Relaxed structures: Pb2GaSbO6

Biaxial strain was applied to Pb2GaSbO6 in the (100) plane. Positive strain is tensile. Indices refer to the conventional cell of the ordered crystal (P4/mmm). The atoms and the rest of the lattice relaxed, so that the only stress is the imposed one.

Pb2GaSbO6 (P4/mmm), -2% biaxial strain in the (100) plane, relaxed in PBE (VASP):
{"group": "Pmmm", "cell": {"a": 3.922, "b": 4.06, "c": 7.974}, "sites": [["Ga", "1e", 0, 0.5, 0], ["O", "1a", 0, 0, 0], ["O", "1c", 0, 0, 0.5], ["O", "1f", 0.5, 0.5, 0], ["O", "1h", 0.5, 0.5, 0.5], ["O", "2r", 0, 0.5, 0.2542], ["Pb", "2s", 0.5, 0, 0.2208], ["Sb", "1g", 0, 0.5, 0.5]]}

Pb2GaSbO6 (P4/mmm), -1% biaxial strain in the (100) plane, relaxed in PBE (VASP):
{"group": "Pmmm", "cell": {"a": 3.962, "b": 4.03, "c": 8.055}, "sites": [["Ga", "1e", 0, 0.5, 0], ["O", "1a", 0, 0, 0], ["O", "1c", 0, 0, 0.5], ["O", "1f", 0.5, 0.5, 0], ["O", "1h", 0.5, 0.5, 0.5], ["O", "2r", 0, 0.5, 0.2551], ["Pb", "2s", 0.5, 0, 0.2205], ["Sb", "1g", 0, 0.5, 0.5]]}

Pb2GaSbO6 (P4/mmm), +1% biaxial strain in the (100) plane, relaxed in PBE (VASP):
{"group": "Pmmm", "cell": {"a": 3.975, "b": 4.042, "c": 8.218}, "sites": [["Ga", "1f", 0.5, 0.5, 0], ["O", "1b", 0.5, 0, 0], ["O", "1d", 0.5, 0, 0.5], ["O", "1e", 0, 0.5, 0], ["O", "1g", 0, 0.5, 0.5], ["O", "2t", 0.5, 0.5, 0.2572], ["Pb", "2q", 0, 0, 0.2202], ["Sb", "1h", 0.5, 0.5, 0.5]]}

Pb2GaSbO6 (P4/mmm), +2% biaxial strain in the (100) plane, relaxed in PBE (VASP):
{"group": "Pmmm", "cell": {"a": 3.951, "b": 4.082, "c": 8.3}, "sites": [["Ga", "1f", 0.5, 0.5, 0], ["O", "1b", 0.5, 0, 0], ["O", "1d", 0.5, 0, 0.5], ["O", "1e", 0, 0.5, 0], ["O", "1g", 0, 0.5, 0.5], ["O", "2t", 0.5, 0.5, 0.2583], ["Pb", "2q", 0, 0, 0.2202], ["Sb", "1h", 0.5, 0.5, 0.5]]}

Pb2GaSbO6 (P4/mmm), +2% biaxial strain in the (100) plane, other dimensions held, relaxed in PBE (VASP):
{"group": "Pmmm", "cell": {"a": 4.002, "b": 4.082, "c": 8.3}, "sites": [["Ga", "1f", 0.5, 0.5, 0], ["O", "1b", 0.5, 0, 0], ["O", "1d", 0.5, 0, 0.5], ["O", "1e", 0, 0.5, 0], ["O", "1g", 0, 0.5, 0.5], ["O", "2t", 0.5, 0.5, 0.2583], ["Pb", "2q", 0, 0, 0.2201], ["Sb", "1h", 0.5, 0.5, 0.5]]}
